Relaxed structures: NbPtAl2

In NbPtAl2, a fraction x of the Nb atoms was replaced by Ta. Every composition used one cell of 12 atoms with 3 of these sites, and the atoms and the lattice relaxed.

NbPtAl2 (Cmmm), relaxed in r2SCAN (our DFT code):
{"group": "Cmmm", "cell": {"a": 4.117, "b": 4.122, "c": 7.321}, "sites": [["Al", "4l", 0, 0.5, 0.2742], ["Nb", "2a", 0, 0, 0], ["Pt", "2d", 0, 0, 0.5]]}

NbPtAl2 (Cmmm), relaxed in PBEsol (our DFT code):
{"group": "Cmmm", "cell": {"a": 4.056, "b": 4.061, "c": 7.451}, "sites": [["Al", "4l", 0, 0.5, 0.2714], ["Nb", "2a", 0, 0, 0], ["Pt", "2d", 0, 0, 0.5]]}

NbPtAl2 (Cmmm), relaxed in AM05 (VASP):
{"group": "Cmmm", "cell": {"a": 4.064, "b": 4.072, "c": 7.412}, "sites": [["Al", "4l", 0, 0.5, 0.2722], ["Nb", "2a", 0, 0, 0], ["Pt", "2d", 0, 0, 0.5]]}

NbPtAl2 (Cmmm), relaxed in SOGGA (VASP):
{"group": "Cmmm", "cell": {"a": 4.028, "b": 4.032, "c": 7.5}, "sites": [["Al", "4l", 0, 0.5, 0.2709], ["Nb", "2a", 0, 0, 0], ["Pt", "2d", 0, 0, 0.5]]}

NbPtAl2 (Cmmm), relaxed in HISS (our DFT code):
{"group": "Cmmm", "cell": {"a": 4.089, "b": 4.091, "c": 7.35}, "sites": [["Al", "4l", 0, 0.5, 0.2736], ["Nb", "2a", 0, 0, 0], ["Pt", "2d", 0, 0, 0.5]]}

NbPtAl2 (Cmmm), relaxed in HSE06 (our DFT code):
{"group": "Cmmm", "cell": {"a": 4.094, "b": 4.096, "c": 7.374}, "sites": [["Al", "4l", 0, 0.5, 0.2731], ["Nb", "2a", 0, 0, 0], ["Pt", "2d", 0, 0, 0.5]]}

TaNb2Pt3Al6 (Cmmm), relaxed in PBEsol (our DFT code):
{"group": "Cmmm", "cell": {"a": 4.047, "b": 12.11, "c": 7.506}, "sites": [["Al", "4l", 0, 0.5, 0.2711], ["Al", "8n", 0, 0.1665, 0.2707], ["Nb", "4i", 0, 0.3346, 0], ["Pt", "2d", 0, 0, 0.5], ["Pt", "4j", 0, 0.3333, 0.5], ["Ta", "2a", 0, 0, 0]]}

TaNb2Pt3Al6 (Cmmm), relaxed in AM05 (VASP):
{"group": "Cmmm", "cell": {"a": 4.056, "b": 12.13, "c": 7.466}, "sites": [["Al", "4l", 0, 0.5, 0.2718], ["Al", "8n", 0, 0.1665, 0.2713], ["Nb", "4i", 0, 0.3349, 0], ["Pt", "2d", 0, 0, 0.5], ["Pt", "4j", 0, 0.3332, 0.5], ["Ta", "2a", 0, 0, 0]]}

TaNb2Pt3Al6 (Cmmm), relaxed in SOGGA (VASP):
{"group": "Cmmm", "cell": {"a": 3.99, "b": 11.944, "c": 7.666}, "sites": [["Al", "4l", 0, 0.5, 0.2702], ["Al", "8n", 0, 0.1665, 0.27], ["Nb", "4i", 0, 0.3342, 0], ["Pt", "2d", 0, 0, 0.5], ["Pt", "4j", 0, 0.3333, 0.5], ["Ta", "2a", 0, 0, 0]]}

TaNb2Pt3Al6 (Cmmm), relaxed in HISS (our DFT code):
{"group": "Cmmm", "cell": {"a": 4.075, "b": 12.209, "c": 7.41}, "sites": [["Al", "4l", 0, 0.5, 0.2729], ["Al", "8n", 0, 0.1664, 0.2731], ["Nb", "4i", 0, 0.3345, 0], ["Pt", "2d", 0, 0, 0.5], ["Pt", "4j", 0, 0.3333, 0.5], ["Ta", "2a", 0, 0, 0]]}

TaNb2Pt3Al6 (Cmmm), relaxed in HSE06 (our DFT code):
{"group": "Cmmm", "cell": {"a": 4.085, "b": 12.201, "c": 7.442}, "sites": [["Al", "4l", 0, 0.5, 0.2725], ["Al", "8n", 0, 0.1664, 0.2724], ["Nb", "4i", 0, 0.3346, 0], ["Pt", "2d", 0, 0, 0.5], ["Pt", "4j", 0, 0.3332, 0.5], ["Ta", "2a", 0, 0, 0]]}

Ta2NbPt3Al6 (Cmmm), relaxed in PBEsol (our DFT code):
{"group": "Cmmm", "cell": {"a": 4.009, "b": 11.985, "c": 7.652}, "sites": [["Al", "4k", 0, 0, 0.2698], ["Al", "8n", 0, 0.3332, 0.27], ["Nb", "2b", 0, 0.5, 0], ["Pt", "2c", 0, 0.5, 0.5], ["Pt", "4j", 0, 0.1667, 0.5], ["Ta", "4i", 0, 0.1676, 0]]}

Ta2NbPt3Al6 (Cmmm), relaxed in HISS (our DFT code):
{"group": "Cmmm", "cell": {"a": 4.055, "b": 12.113, "c": 7.502}, "sites": [["Al", "4k", 0, 0, 0.2722], ["Al", "8n", 0, 0.3331, 0.272], ["Nb", "2b", 0, 0.5, 0], ["Pt", "2c", 0, 0.5, 0.5], ["Pt", "4j", 0, 0.1666, 0.5], ["Ta", "4i", 0, 0.1677, 0]]}

Ta2NbPt3Al6 (Cmmm), relaxed in HSE06 (our DFT code):
{"group": "Cmmm", "cell": {"a": 4.069, "b": 12.113, "c": 7.523}, "sites": [["Al", "4k", 0, 0, 0.2718], ["Al", "8n", 0, 0.3331, 0.2718], ["Nb", "2b", 0, 0.5, 0], ["Pt", "2c", 0, 0.5, 0.5], ["Pt", "4j", 0, 0.1666, 0.5], ["Ta", "4i", 0, 0.1677, 0]]}

TaPtAl2 (Cmmm), relaxed in r2SCAN (our DFT code):
{"group": "Cmmm", "cell": {"a": 4.037, "b": 4.058, "c": 7.545}, "sites": [["Al", "4l", 0, 0.5, 0.2713], ["Pt", "2d", 0, 0, 0.5], ["Ta", "2a", 0, 0, 0]]}

TaPtAl2 (Cmmm), relaxed in PBEsol (our DFT code):
{"group": "Cmmm", "cell": {"a": 3.992, "b": 4.008, "c": 7.654}, "sites": [["Al", "4l", 0, 0.5, 0.2697], ["Pt", "2d", 0, 0, 0.5], ["Ta", "2a", 0, 0, 0]]}

TaPtAl2 (Cmmm), relaxed in AM05 (VASP):
{"group": "Cmmm", "cell": {"a": 3.984, "b": 4.001, "c": 7.657}, "sites": [["Al", "4l", 0, 0.5, 0.2699], ["Pt", "2d", 0, 0, 0.5], ["Ta", "2a", 0, 0, 0]]}

TaPtAl2 (Cmmm), relaxed in HISS (our DFT code):
{"group": "Cmmm", "cell": {"a": 4.029, "b": 4.043, "c": 7.536}, "sites": [["Al", "4l", 0, 0.5, 0.2715], ["Pt", "2d", 0, 0, 0.5], ["Ta", "2a", 0, 0, 0]]}

TaPtAl2 (Cmmm), relaxed in HSE06 (our DFT code):
{"group": "Cmmm", "cell": {"a": 4.03, "b": 4.055, "c": 7.562}, "sites": [["Al", "4l", 0, 0.5, 0.2713], ["Pt", "2d", 0, 0, 0.5], ["Ta", "2a", 0, 0, 0]]}
